Relaxed structures: BaMnFeAs2

Films of BaMnFeAs2 with (100) faces were cut to different thicknesses. Each has the bulk's composition, and bare surfaces. The in-plane lattice was held at the bulk's, and all atoms relaxed.

The (100) surface of BaMnFeAs2 (I-4m2), 3.9 Å film, spin-polarized, relaxed in r2SCAN:
10
Lattice="12.8759 0 0 0 4.1616 0 0 0 14.9667" pbc="T T F"
As 10.741 2.081 5.092
Mn 9.557 0 5.569
Ba 12.69 0 6.891
As 2.465 2.081 6.971
Fe 9.613 2.081 7.21
Fe 3.175 0 7.757
As 8.903 0 7.995
Ba 6.252 2.081 8.075
Mn 3.119 2.081 9.398
As 4.303 0 9.874

The (100) surface of BaMnFeAs2 (I-4m2), 3.9 Å film, spin-polarized, relaxed in PBEsol:
10
Lattice="12.8123 0 0 0 3.9304 0 0 0 14.9667" pbc="T T F"
As 10.746 1.965 5.34
Mn 9.479 0 5.824
As 2.425 1.965 6.806
Ba 12.617 0 7.18
Fe 9.576 1.965 7.338
Fe 3.17 0 7.629
Ba 6.211 1.965 7.787
As 8.831 0 8.161
Mn 3.073 1.965 9.143
As 4.34 0 9.626

The (100) surface of BaMnFeAs2 (I-4m2), 5.9 Å film, spin-polarized, relaxed in r2SCAN:
15
Lattice="12.8759 0 0 0 4.1616 0 0 0 16.9334" pbc="T T F"
As 2.292 2.081 6.235
Ba 6.19 2.081 6.327
As 10.859 2.081 6.597
Fe 3.184 0 6.792
Mn 9.791 0 7.009
Ba 0.184 0 8.467
As 4.882 0 8.467
As 7.766 0 8.467
Mn 3.376 2.081 8.467
Fe 9.291 2.081 8.467
Mn 9.791 0 9.925
Fe 3.184 0 10.141
As 10.859 2.081 10.336
Ba 6.19 2.081 10.606
As 2.292 2.081 10.698

The (100) surface of BaMnFeAs2 (I-4m2), 5.9 Å film, spin-polarized, relaxed in PBEsol:
15
Lattice="12.8123 0 0 0 3.9304 0 0 0 16.9334" pbc="T T F"
Ba 6.258 1.965 6.319
As 2.182 1.965 6.412
As 10.82 1.965 6.641
Fe 3.186 0 6.922
Mn 9.659 0 7.008
Ba 0.132 0 8.467
As 4.86 0 8.467
As 7.788 0 8.467
Mn 3.432 1.965 8.467
Fe 9.262 1.965 8.467
Mn 9.659 0 9.926
Fe 3.186 0 10.011
As 10.82 1.965 10.293
As 2.182 1.965 10.522
Ba 6.258 1.965 10.615

The (100) surface of BaMnFeAs2 (I-4m2), 7.9 Å film, spin-polarized, relaxed in r2SCAN:
20
Lattice="12.8759 0 0 0 4.1616 0 0 0 18.9001" pbc="T T F"
As 10.662 2.081 6.053
As 2.549 2.081 6.293
Mn 9.552 0 6.449
Ba 6.168 2.081 6.626
Fe 3.347 0 7.011
Ba 0.053 0 7.723
Fe 9.44 2.081 8.275
As 8.038 0 8.377
Mn 3.326 2.081 8.709
As 4.805 0 8.898
As 11.243 2.081 10.002
Mn 9.764 0 10.191
As 1.6 2.081 10.523
Fe 3.003 0 10.625
Ba 6.491 2.081 11.177
Fe 9.785 2.081 11.889
Ba 12.606 0 12.274
Mn 3.114 2.081 12.451
As 8.987 0 12.608
As 4.224 0 12.847

The (100) surface of BaMnFeAs2 (I-4m2), 7.9 Å film, spin-polarized, relaxed in PBEsol (doubtful):
20
Lattice="12.8123 0 0 0 3.9304 0 0 0 18.9001" pbc="T T F"
As 10.676 1.965 6.309
As 2.629 1.965 6.48
Mn 9.451 0 6.667
Ba 6.036 1.965 6.742
Fe 3.41 0 7.274
Ba 0.134 0 7.753
Fe 9.326 1.965 8.285
As 7.954 0 8.514
Mn 3.328 1.965 8.813
As 4.711 0 9.154
As 11.117 1.965 9.746
Mn 9.734 0 10.087
As 1.548 1.965 10.386
Fe 2.92 0 10.616
Ba 6.54 1.965 11.147
Fe 9.816 1.965 11.626
Ba 12.442 0 12.158
Mn 3.045 1.965 12.233
As 9.035 0 12.421
As 4.27 0 12.591
